Crystal record: Pd2AsTe3 (P-3m1)

Pd2AsTe3 was built from Pd2BiTe3 (P-3m1) by replacing Bi by As.

Method
We optimised the atoms and lattice with plane-wave r2SCAN, keeping the symmetry. For comparison we relaxed it with the hybrid HSE06, PBEsol and the machine-learned potential PET-OMat-S.

Computing times, on virtual CPUs of a shared AMD EPYC server
Method | k-points | One run
r2SCAN | 5×5×6 | 91 s on 1 CPU
PBEsol | 5×5×6 | 58 s on 1 CPU
HSE06 | 5×5×6 | 55 s on 8 CPUs
HISS | 5×5×6 | 57 s on 8 CPUs
PET-OMat-S | n/a | under 1 s on 1 CPU
One run is the wall time to compute the 12-atom cell from scratch, at fixed geometry with those k-points, plus any analysis of its bands, orbitals and charges, which differs between methods.

r2SCAN: This metal's shear constants change too much with the k-mesh or smearing to give. HSE06 tends to make a metal's bands too wide and its moments too large, so a GGA is often nearer to measurement. The density of states is a broadened average over interpolated bands, and can be 20% or more from the value at the Fermi level itself.

Properties
Property | r2SCAN | HSE06 | PBEsol | PET-OMat-S
Formation energy (eV/atom) | −0.255 | −0.324 | −0.290 | −0.261
Volume per atom (Å³) | 23.47 | 23.00 | 22.43 | 24.06
Bulk modulus (GPa) | 50 | n/a | 72 | n/a
Density of states within 0.4 eV of E_F (states/eV per atom) | 0.41 | 0.33 | 0.42 | n/a
Highest phonon at Γ (cm⁻¹) | n/a | n/a | 201 | 191

It has no band gap in r2SCAN. It has none in HSE06 or HISS either.

Stability
At 0 K, PBEsol finds no imaginary vibration at the zone centre, though PET-OMat-S finds it unstable against strain.

Structure
Trigonal, P-3m1 (No. 164), with a = 8.035 Å, c = 5.038 Å
Pd 1a (0, 0, 0), 3e (0, 1/2, 0)
Te 6i (0.3412, 0.1706, 0.270)
As 2d (1/3, 2/3, 0.231)